Computed properties of PdZnP4 (Pc)

The starting structure is that of CuP2 (P2_1/c), with Cu replaced by equal parts of Pd and Zn in one ordered arrangement.

We optimised the atoms and lattice with plane-wave PBEsol in VASP, keeping the symmetry. We then ran the hybrid HSE06@PBE (GPAW) on the result. For comparison we relaxed it with the machine-learned potential PET-MAD-S 1.6.

Computing times, on virtual CPUs of a shared server
Method | k-points | One run
PBEsol (VASP) | 4×5×4 | not given
HSE06@PBE (GPAW) | 3×3×2 | 4.4 min on 2 CPUs
PET-MAD-S 1.6 | n/a | under 1 s on 1 CPU
One run is the wall time to compute the 12-atom cell from scratch, at fixed geometry with those k-points, plus any analysis of its bands, orbitals and charges, which differs between methods.

The HSE06@PBE k-mesh misses a band edge, which was reached by a step of 0.29 eV along the PBEsol bands. The formation energy's elemental references include orthorhombic P. In PBEsol, the conduction edge lies off the points of symmetry and was only roughly located, which at times puts the electron mass 10% or more off. In PBEsol, the valence edge lies off the points of symmetry and was only roughly located, which at times puts the hole mass 10% or more off.

Property | Method and value
Band gap (eV) | PBEsol gives 0.46, HSE06@PBE gives 1.06
Formation energy (eV/atom) | PBEsol gives −0.251, PET-MAD-S 1.6 gives −0.258
Volume per atom (Å³) | PBEsol gives 16.69, PET-MAD-S 1.6 gives 17.03
Bulk modulus (GPa) | PET-MAD-S 1.6 gives 97
Harmonic-mean electron mass (m_e) | PBEsol gives 0.286
Harmonic-mean hole mass (m_e) | PBEsol gives 0.74

In PBEsol the gap is indirect; the valence edge is mainly P p and Pd d.

At 0 K, PET-MAD-S 1.6 finds no imaginary vibration in a supercell of 48 atoms.

The crystal is monoclinic (Pc). Its primitive cell in fractional coordinates:
a, b, c = 5.939, 4.843, 7.563 Å; α, β, γ = 90°, 112.97°, 90°
P 0.601 0.1047 0.9341
P 0.4126 0.6625 0.5876
P 0.4126 0.3375 0.0876
P 0.601 0.8953 0.4341
P 0.7282 0.5497 0.3062
P 0.2455 0.0264 0.2145
P 0.2455 0.9736 0.7145
P 0.7282 0.4503 0.8062
Zn 0.1271 0.3706 0.3726
Zn 0.1271 0.6294 0.8726
Pd 0.8855 0.7544 0.0851
Pd 0.8855 0.2456 0.5851